Relaxed structures: Rh3NiB2

One point defect at a time was put into Rh3NiB2: B vacancy (6-fold site); Ni vacancy. The perfect cell has 36 atoms. Its lattice was held, and the atoms relaxed.

A neutral B vacancy (6-fold site) in Rh3NiB2 (C2/m), 36-atom cell, relaxed in r2SCAN:
35
Lattice="3.0386 0 -6.8847 -5.9829 4.8934 -0.0942 5.9829 4.8934 0.0942" pbc="T T T"
Rh -0.9 3.262 -6.37
Rh -0.916 6.557 -6.362
Rh 5.067 4.861 -6.268
B 1.246 3.262 -6.173
B 1.21 6.546 -6.155
B 7.193 4.872 -6.061
Ni -2.725 4.892 -5.829
Ni 3.258 3.262 -5.733
Ni 3.258 6.526 -5.735
Rh 1.53 8.156 -4.852
Rh 1.555 1.646 -4.83
Rh 1.555 4.878 -4.83
B 3.721 1.62 -4.563
B 3.721 4.904 -4.563
B 3.657 8.156 -4.527
Rh -0.356 6.481 -3.658
Rh -0.423 3.262 -3.643
Rh 5.627 4.937 -3.564
Rh -2.575 4.92 -3.288
Rh 3.482 3.262 -3.243
Rh 3.408 6.497 -3.194
B -0.663 1.649 -2.301
B -0.663 4.875 -2.301
B -0.596 8.156 -2.349
Rh 1.509 1.776 -2.055
Rh 1.509 4.749 -2.055
Rh 1.507 8.156 -2.049
Ni -0.248 3.262 -1.091
Ni 5.783 4.914 -1.051
Ni -0.2 6.504 -1.145
B -4.187 4.948 -0.854
B 1.796 6.47 -0.759
Rh 3.902 3.262 -0.589
Rh -2.078 4.922 -0.601
Rh 3.905 6.496 -0.507

A neutral B vacancy (6-fold site) in Rh3NiB2 (C2/m), 36-atom cell, relaxed in PBEsol:
35
Lattice="3.1151 0 -6.9373 -5.9811 4.8046 -0.0277 5.9811 4.8046 0.0277" pbc="T T T"
Rh -0.834 3.203 -6.383
Rh 5.125 4.763 -6.351
Rh -0.856 6.448 -6.379
B 1.306 3.203 -6.207
B 1.249 6.429 -6.159
B 7.23 4.781 -6.131
Ni 3.296 3.203 -5.772
Ni -2.69 4.804 -5.815
Ni 3.291 6.407 -5.787
Rh 1.59 1.626 -4.836
Rh 1.59 4.78 -4.836
Rh 1.567 8.008 -4.846
B 3.789 1.59 -4.638
B 3.789 4.816 -4.638
B 3.715 8.008 -4.599
Rh -0.382 3.203 -3.652
Rh -0.3 6.339 -3.673
Rh 5.681 4.871 -3.645
Rh 3.528 3.203 -3.282
Rh -2.551 4.841 -3.261
Rh 3.431 6.37 -3.233
B -0.659 1.625 -2.274
B -0.659 4.781 -2.274
B -0.565 8.008 -2.345
Rh 1.558 1.764 -2.103
Rh 1.558 4.642 -2.103
Rh 1.548 8.008 -2.096
Ni -0.161 6.386 -1.15
Ni -0.2 3.203 -1.081
Ni 5.821 4.825 -1.122
B -4.156 4.866 -0.834
B 1.825 6.344 -0.806
Rh 3.911 3.203 -0.635
Rh -2.065 4.841 -0.577
Rh 3.916 6.37 -0.55

A neutral Ni vacancy in Rh3NiB2 (C2/m), 36-atom cell, relaxed in r2SCAN:
35
Lattice="3.0386 0 -6.8847 -5.9829 4.8934 -0.0942 5.9829 4.8934 0.0942" pbc="T T T"
B 1.296 3.262 -6.389
Rh 4.848 1.766 -6.303
Rh -0.885 3.262 -6.272
Rh 4.848 4.758 -6.303
Ni -2.849 4.855 -5.904
B 0.991 6.502 -5.858
B 6.974 4.916 -5.764
Ni 3.134 6.563 -5.81
Rh 1.707 1.848 -4.894
Rh 1.707 4.677 -4.894
Rh 1.51 8.156 -4.629
B 3.694 8.156 -4.556
B 3.713 1.607 -4.498
B 3.713 4.917 -4.498
Rh -0.279 6.309 -3.883
Rh 5.704 5.108 -3.789
Rh -0.32 3.262 -3.559
Rh -2.499 4.88 -3.314
Rh 3.692 3.262 -3.164
Rh 3.484 6.538 -3.219
B -0.159 8.156 -2.886
B -0.671 1.653 -2.217
B -0.671 4.872 -2.217
Rh 1.52 1.584 -2.109
Rh 1.52 4.941 -2.109
Rh 1.663 8.156 -1.922
Ni -0.288 6.66 -1.331
Ni 5.695 4.758 -1.237
B 1.968 3.262 -1.014
Ni -0.211 3.262 -0.923
B -4.359 4.915 -0.678
Rh -2.135 5.031 -0.581
B 1.624 6.503 -0.584
Rh 3.848 6.387 -0.487
Rh 3.917 3.262 -0.302

A neutral Ni vacancy in Rh3NiB2 (C2/m), 36-atom cell, relaxed in PBEsol:
35
Lattice="3.1151 0 -6.9373 -5.9811 4.8046 -0.0277 5.9811 4.8046 0.0277" pbc="T T T"
B 1.409 3.203 -6.451
Rh 4.899 1.744 -6.378
Rh 4.899 4.662 -6.378
Rh -0.778 3.203 -6.248
Ni -2.806 4.752 -5.915
B 1.028 6.377 -5.857
Ni 3.175 6.459 -5.887
B 7.009 4.834 -5.829
Rh 1.747 1.818 -4.907
Rh 1.747 4.588 -4.907
B 3.766 1.614 -4.585
B 3.766 4.792 -4.585
Rh 1.562 8.008 -4.614
B 3.77 8.008 -4.623
Rh 5.743 5.04 -3.884
Rh -0.239 6.171 -3.911
Rh -0.262 3.203 -3.553
Rh -2.462 4.809 -3.306
Rh 3.519 6.402 -3.279
Rh 3.72 3.203 -3.149
B -0.071 8.008 -2.937
B -0.653 1.614 -2.197
B -0.653 4.792 -2.197
Rh 1.552 1.514 -2.135
Rh 1.552 4.892 -2.135
Rh 1.746 8.008 -1.93
Ni -0.291 6.602 -1.369
Ni 5.69 4.609 -1.342
B 1.988 3.203 -1.065
Ni -0.177 3.203 -0.916
B -4.382 4.813 -0.598
Rh -2.124 4.96 -0.575
B 1.599 6.398 -0.57
Rh 3.858 6.251 -0.547
Rh 3.909 3.203 -0.299
